Relaxed structures from a DFT study of P on In's site in In2O3 (Ia-3); C2-symmetric In site

They can include metastable forms, forms that only their symmetry keeps from distorting, and reference structures, such as a clean host or a free molecule. Many lattices were held, and may come from another functional.

A supercell with the defect (31 In, 48 O and 1 P atoms, charge +2), relaxed in r2SCAN:
80
Lattice="0 0 -10.1756 0 10.1756 0 10.1756 0 0" pbc="T T T"
In 5.145 10.042 -10.156
In 2.482 2.885 -10.146
O 6.485 3.689 -9.169
O 1.423 6.495 -9.185
O 8.819 8.825 -9.191
O 4.251 8.518 -9.064
O 6.101 6.43 -8.862
O 9.175 1.414 -8.841
O 0.95 3.703 -8.836
O 8.841 6.049 -8.753
O 6.339 0.954 -8.731
O 3.721 3.963 -8.716
O 3.2 0.936 -8.603
O 1.459 9.315 -8.542
In 10.136 7.585 -7.935
In 5.109 2.53 -7.849
P 2.431 0.001 -7.631
In 7.958 0 -7.632
In 2.208 5.087 -7.632
In 7.297 5.088 -7.632
In 5.108 7.645 -7.415
In 10.136 2.591 -7.328
O 1.459 0.862 -6.721
O 3.201 9.241 -6.661
O 8.841 4.126 -6.511
O 3.721 6.212 -6.548
O 6.339 9.221 -6.533
O 6.1 3.744 -6.401
O 0.951 6.471 -6.428
O 9.175 8.761 -6.423
O 4.25 1.657 -6.202
O 8.819 1.351 -6.073
O 1.423 3.68 -6.079
O 6.486 6.486 -6.094
In 5.144 0.132 -5.108
In 7.645 2.915 -5.075
In 5.104 5.149 -5.071
In 10.168 5.07 -5.069
In 2.481 7.289 -5.118
In 7.599 7.969 -5.074
In 10.153 10.162 -5.059
In 2.605 2.257 -5.045
O 6.587 1.377 -4.072
O 3.675 3.819 -4.07
O 8.737 6.431 -4.119
O 1.465 8.845 -4.144
O 1.002 1.415 -3.796
O 4.083 6.604 -3.808
O 6.019 8.802 -3.792
O 9.212 3.656 -3.742
O 1.327 6.069 -3.662
O 3.77 0.98 -3.636
O 6.421 4.131 -3.644
O 8.843 9.187 -3.646
In 5.107 2.556 -2.856
In 0 7.627 -2.873
In 2.241 0 -2.544
In 7.298 0 -2.544
In 2.866 5.087 -2.544
In 7.975 5.087 -2.544
In 0 2.548 -2.215
In 5.107 7.619 -2.232
O 3.77 9.195 -1.453
O 8.843 0.989 -1.442
O 1.328 4.106 -1.426
O 6.421 6.044 -1.444
O 6.02 1.373 -1.296
O 4.083 3.572 -1.28
O 9.213 6.52 -1.346
O 1.001 8.76 -1.292
O 8.737 3.745 -0.97
O 3.675 6.357 -1.019
O 6.588 8.798 -1.017
O 1.465 1.33 -0.944
In 10.153 0.013 -0.029
In 7.6 2.207 -0.015
In 5.104 5.026 -0.017
In 10.169 5.106 -0.019
In 7.645 7.26 -0.013
In 2.605 7.918 -0.043

A supercell with the defect (63 In, 96 O and 1 P atoms, charge +2), relaxed in r2SCAN:
160
Lattice="-10.1756 -10.1756 0 -10.1756 0 -10.1756 0 -10.1756 -10.1756" pbc="T T T"
O -11.513 -11.533 -19.38
O -14.312 -13.858 -19.022
O -16.631 -16.427 -18.921
In -13.063 -15.262 -17.808
In -12.36 -10.177 -17.809
P -7.729 -10.178 -17.81
In -15.268 -12.722 -17.471
In -10.215 -7.585 -17.492
O -8.698 -9.317 -16.901
O -16.608 -14.328 -16.72
O -13.901 -11.14 -16.699
O -14.238 -16.633 -16.593
O -11.118 -11.589 -16.607
O -16.105 -18.694 -16.365
O -18.953 -16.683 -16.243
O -13.84 -13.898 -16.247
O -11.513 -8.822 -16.239
In -15.217 -20.224 -15.268
In -12.706 -17.446 -15.257
In -15.252 -15.25 -15.254
In -17.816 -13.066 -15.27
In -12.721 -12.38 -15.265
In -10.186 -5.089 -15.252
In -10.177 -10.194 -15.243
In -7.58 -7.932 -15.214
O -11.599 -13.92 -14.299
O -8.686 -11.503 -14.338
O -13.823 -8.83 -14.295
O -13.784 -18.98 -14.245
O -16.681 -16.571 -14.244
O -16.241 -13.818 -13.951
O -9.18 -8.759 -13.989
O -11.141 -16.69 -13.92
O -14.283 -11.593 -13.94
O -11.15 -6.525 -13.923
O -13.918 -16.225 -13.829
O -19.02 -14.291 -13.837
O -8.843 -14.289 -13.839
O -11.496 -11.156 -13.838
O -6.413 -9.218 -13.789
In -10.177 -12.73 -13.061
In -15.242 -17.79 -13.033
In -17.475 -15.265 -12.721
In -12.373 -15.265 -12.721
In -13.062 -10.181 -12.735
In -7.957 -10.178 -12.7
In -2.886 -10.174 -12.707
In -12.387 -5.09 -12.721
In -10.177 -17.8 -12.381
In -15.242 -12.741 -12.41
In -5.096 -12.718 -12.376
In -10.183 -7.636 -12.389
O -16.588 -11.137 -11.653
O -11.496 -19.374 -11.605
O -8.843 -16.241 -11.604
O -13.918 -14.305 -11.613
O -6.43 -11.17 -11.579
O -11.54 -9.194 -11.617
O -8.844 -6.064 -11.606
O -11.142 -13.841 -11.523
O -19.355 -11.596 -11.453
O -9.205 -11.599 -11.539
O -14.352 -8.79 -11.49
O -4.108 -8.761 -11.502
O -6.065 -6.538 -11.491
O -11.15 -3.655 -11.52
O -16.681 -13.96 -11.198
O -13.784 -11.55 -11.197
O -8.773 -8.831 -11.166
O -11.624 -6.431 -11.152
O -11.599 -16.61 -11.143
O -6.516 -13.958 -11.146
O -3.647 -11.524 -11.148
In -7.693 -17.461 -10.161
In -15.252 -15.281 -10.188
In -10.179 -15.245 -10.183
In -12.706 -13.085 -10.186
In -17.756 -12.423 -10.229
In -7.632 -12.389 -10.169
In -15.218 -10.306 -10.174
In -10.205 -10.18 -10.183
In -5.088 -10.178 -10.163
In -12.761 -7.971 -10.192
In -2.546 -7.975 -10.177
In -7.64 -7.289 -10.173
In -15.266 -5.132 -10.179
In -10.185 -5.09 -10.191
In -12.726 -2.895 -10.182
O -8.727 -13.933 -9.193
O -11.635 -11.513 -9.195
O -6.521 -8.825 -9.202
O -13.869 -6.462 -9.181
O -3.664 -6.456 -9.195
O -8.778 -3.672 -9.2
O -16.106 -11.836 -9.077
O -9.227 -16.671 -8.834
O -14.239 -13.896 -8.85
O -6.067 -11.6 -8.827
O -8.856 -11.15 -8.756
O -0.943 -8.767 -8.835
O -11.213 -8.748 -8.84
O -9.21 -6.494 -8.839
O -11.538 -4.126 -8.763
O -11.497 -14.294 -8.741
O -14.043 -9.215 -8.742
O -3.726 -9.214 -8.743
O -6.432 -6.027 -8.723
O -17.132 -9.245 -8.602
O -8.698 -0.862 -8.544
In -10.187 -12.72 -7.961
In -5.092 -7.633 -7.971
In -10.215 -2.595 -7.952
In -15.253 -7.654 -7.851
In -7.976 -15.289 -7.626
In -12.419 -10.178 -7.634
In -7.306 -10.177 -7.633
In -7.975 -5.066 -7.641
In -2.887 -5.092 -7.635
In -5.077 -2.525 -7.415
In -10.187 -7.635 -7.306
O -6.957 -0.935 -6.666
O -14.043 -11.139 -6.525
O -8.857 -9.205 -6.511
O -11.497 -6.061 -6.526
O -1.363 -6.053 -6.504
O -6.455 -3.927 -6.522
O -9.21 -13.861 -6.427
O -11.212 -11.607 -6.427
O -6.068 -8.756 -6.439
O -4.136 -6.496 -6.421
O -9.227 -3.683 -6.433
O -6.52 -11.53 -6.064
O -11.635 -8.842 -6.072
O -8.727 -6.421 -6.074
O -3.694 -3.717 -6.086
In -12.76 -12.384 -5.075
In -10.205 -10.175 -5.084
In -5.088 -10.177 -5.104
In -7.633 -7.966 -5.098
In -2.55 -7.285 -5.085
In -10.179 -5.11 -5.084
In -5.09 -5.047 -5.088
In -7.694 -2.894 -5.106
O -8.773 -11.523 -4.101
O -6.516 -6.397 -4.121
O -1.448 -3.749 -4.115
O -6.091 -3.608 -3.774
O -4.176 -1.389 -3.777
O -11.54 -11.161 -3.65
O -6.431 -9.185 -3.687
O -9.205 -8.756 -3.728
O -3.761 -6.056 -3.658
In -10.183 -12.719 -2.878
In -5.096 -7.637 -2.891
In -7.957 -10.177 -2.567
In -7.297 -5.089 -2.546
O -3.761 -4.123 -1.433
O -6.091 -6.572 -1.318
O -8.687 -8.852 -0.929
In -10.177 -10.161 -0.025

A supercell with the defect (31 In, 48 O and 1 P atoms, charge +2), relaxed in HSE06:
80
Lattice="0 0 -10.1514 0 10.1514 0 10.1514 0 0" pbc="T T T"
In 2.462 2.884 -10.129
In 5.139 10.004 -10.139
O 1.413 6.478 -9.165
O 8.79 8.802 -9.171
O 6.462 3.677 -9.149
O 4.237 8.494 -9.048
O 9.141 1.408 -8.823
O 0.939 3.695 -8.817
O 6.082 6.41 -8.846
O 6.312 0.949 -8.713
O 3.702 3.945 -8.701
O 8.812 6.034 -8.736
O 3.171 0.93 -8.581
O 1.437 9.29 -8.525
In 10.103 7.563 -7.921
In 5.089 2.524 -7.831
In 2.194 5.072 -7.617
In 7.272 5.072 -7.617
P 2.406 10.149 -7.616
In 7.933 10.148 -7.617
In 5.089 7.62 -7.403
In 10.103 2.582 -7.313
O 1.438 0.856 -6.707
O 3.173 9.217 -6.652
O 8.812 4.111 -6.498
O 3.702 6.199 -6.533
O 6.312 9.194 -6.522
O 6.082 3.734 -6.388
O 0.94 6.449 -6.417
O 9.141 8.736 -6.411
O 4.236 1.651 -6.188
O 8.791 1.343 -6.063
O 1.412 3.667 -6.068
O 6.463 6.467 -6.085
In 5.138 0.139 -5.096
In 7.622 2.908 -5.065
In 5.087 5.134 -5.061
In 10.135 5.054 -5.061
In 2.462 7.259 -5.104
In 7.575 7.946 -5.066
In 2.597 2.251 -5.035
In 10.121 10.133 -5.048
O 6.569 1.374 -4.06
O 3.662 3.808 -4.059
O 8.71 6.412 -4.109
O 1.454 8.816 -4.134
O 0.998 1.406 -3.791
O 4.067 6.583 -3.805
O 6.005 8.78 -3.788
O 9.184 3.645 -3.737
O 1.316 6.049 -3.656
O 3.759 0.978 -3.629
O 6.4 4.116 -3.638
O 8.818 9.159 -3.641
In 10.145 7.606 -2.869
In 5.089 2.547 -2.849
In 2.854 5.072 -2.541
In 7.95 5.072 -2.541
In 2.232 10.148 -2.541
In 7.278 10.148 -2.542
In 10.145 2.538 -2.214
In 5.089 7.597 -2.234
O 3.759 9.167 -1.454
O 8.818 0.985 -1.442
O 1.316 4.094 -1.426
O 6.4 6.028 -1.445
O 6.006 1.364 -1.295
O 4.067 3.561 -1.278
O 9.185 6.5 -1.346
O 0.998 8.738 -1.291
O 8.71 3.732 -0.973
O 3.662 6.337 -1.024
O 6.57 8.769 -1.024
O 1.455 1.328 -0.948
In 10.121 0.012 -0.034
In 7.575 2.199 -0.017
In 5.087 5.011 -0.022
In 10.135 5.091 -0.022
In 7.622 7.236 -0.018
In 2.597 7.894 -0.048

A supercell with the defect (31 In, 48 O and 1 P atoms, charge +2), relaxed in PBEsol:
80
Lattice="0 0 -10.1698 0 10.1698 0 10.1698 0 0" pbc="T T T"
In 5.136 10.034 -10.151
In 2.472 2.881 -10.144
O 6.472 3.685 -9.165
O 1.413 6.487 -9.182
O 8.808 8.817 -9.188
O 4.232 8.52 -9.051
O 6.089 6.424 -8.861
O 9.162 1.409 -8.839
O 0.945 3.7 -8.832
O 8.828 6.045 -8.752
O 6.332 0.953 -8.731
O 3.713 3.959 -8.719
O 3.205 0.941 -8.617
O 1.453 9.301 -8.545
In 5.098 2.526 -7.852
In 10.125 7.579 -7.936
In 2.2 5.081 -7.631
In 7.284 5.081 -7.631
P 2.439 10.168 -7.63
In 7.95 10.166 -7.631
In 5.098 7.637 -7.411
In 10.124 2.584 -7.325
O 1.454 0.864 -6.714
O 3.207 9.225 -6.644
O 8.828 4.118 -6.51
O 3.714 6.204 -6.543
O 6.332 9.209 -6.531
O 6.088 3.737 -6.399
O 0.945 6.462 -6.429
O 9.162 8.754 -6.423
O 4.229 1.641 -6.215
O 8.808 1.346 -6.073
O 1.413 3.676 -6.078
O 6.474 6.477 -6.096
In 5.134 0.128 -5.111
In 7.634 2.911 -5.075
In 5.094 5.143 -5.071
In 10.156 5.063 -5.069
In 2.473 7.281 -5.117
In 7.588 7.963 -5.074
In 10.141 10.153 -5.06
In 2.595 2.251 -5.046
O 6.571 1.373 -4.073
O 3.67 3.81 -4.071
O 8.727 6.424 -4.119
O 1.453 8.835 -4.141
O 0.995 1.409 -3.795
O 4.072 6.592 -3.806
O 6.009 8.794 -3.793
O 9.199 3.652 -3.742
O 1.321 6.062 -3.665
O 3.76 0.976 -3.642
O 6.411 4.125 -3.648
O 8.829 9.177 -3.649
In 5.096 2.551 -2.86
In 10.163 7.62 -2.878
In 2.86 5.081 -2.546
In 7.965 5.081 -2.546
In 2.23 10.166 -2.546
In 7.284 10.167 -2.546
In 10.162 2.543 -2.215
In 5.096 7.611 -2.231
O 3.76 9.187 -1.451
O 8.829 0.985 -1.442
O 1.321 4.1 -1.426
O 6.411 6.037 -1.444
O 6.009 1.367 -1.299
O 4.071 3.571 -1.287
O 9.2 6.512 -1.349
O 0.994 8.754 -1.296
O 1.453 1.327 -0.95
O 8.728 3.739 -0.973
O 3.67 6.353 -1.022
O 6.574 8.789 -1.02
In 10.141 0.01 -0.031
In 7.588 2.2 -0.018
In 5.093 5.02 -0.021
In 10.156 5.1 -0.022
In 7.634 7.251 -0.016
In 2.595 7.912 -0.046
